Crystal record: K2CP2 (C2/m)

This crystal was modelled from K2CN2 (C2/m) by replacing N by P.

How was it computed?
Our DFT code relaxed the cell in HSE06, with our DFT code's soft PAW datasets, plane waves to 420 eV, Gaussian smearing of 0.02 eV. That geometry also served for RPA@r2SCAN (VASP). A copy was also relaxed with r2SCAN (our DFT code).

Computing times, on virtual CPUs of a shared AMD EPYC server
Method | k-points | One run
HSE06 (our DFT code) | 6×6×5 | 42 s on 2 CPUs
HSE06 (VASP) | 4×4×3 | not given
r2SCAN (our DFT code) | 6×6×5 | 33 s on 1 CPU
HLE17 (VASP) | 6×6×5 | not given
LAK (VASP) | 6×6×5 | not given
RPA@r2SCAN (VASP) | n/a | not given
One run is the wall time to compute the 5-atom cell from scratch, at fixed geometry with those k-points, plus any analysis of its bands, orbitals and charges, which differs between methods. Semilocal runs correct the energies, forces and stresses of HSE06 (VASP) for a coarse k-mesh, and a single run's time leaves them out. The RPA's time for a cell covers about twenty starts of its program, on the primitive cell and several k-meshes, which count as one run.

A machine-learned potential finds that this structure, once disturbed, distorts and gains at least 11 meV per atom. The formation energy's elemental references include diamond-cubic C and orthorhombic P. The RPA's numerical error is about 5 meV per atom in a crystal with a clear gap and 15 in one without, or at times three times that, so it doesn't resolve smaller differences.

Where are the atoms?
The crystal is monoclinic (C2/m). Its primitive cell in POSCAR format:
K2CP2
1.0
3.4442 -3.3726 0.053
3.4442 3.3726 0.053
-2.0797 0 6.363
C P K
1 2 2
Direct
0 0 0
0.1915 0.1915 0.2159
0.8085 0.8085 0.7841
0.2922 0.2922 0.7424
0.7078 0.7078 0.2576

What does the calculation predict?
Band gap (eV): HSE06 gives 2.27, r2SCAN gives 1.84
Formation energy (eV/atom): HSE06 gives −0.153, r2SCAN gives −0.280, RPA@r2SCAN gives −0.236
Volume per atom (Å³): HSE06 gives 29.71, r2SCAN gives 29.13
Harmonic-mean electron mass (m_e): HSE06 gives 1.095, r2SCAN gives 1.174

In HSE06 the gap is indirect. HLE17 in the program VASP disagrees on the harmonic-mean electron mass, giving 1.505 m_e. The cohesive energies that follow leave out zero-point motion and spin-orbit coupling. Auxiliary-field quantum Monte Carlo (AFQMC, in our DFT code with VASP) gives a cohesive energy of 3.44 ± 0.05 eV/atom at the HSE06 geometry, while PBEsol gives 3.68, r2SCAN gives 3.48, Hartree-Fock gives 1.89 and the RPA on Hartree-Fock's orbitals gives 3.11.

What is known of its stability?
At 0 K, PBEsol in the program Quantum ESPRESSO finds it unstable against strain.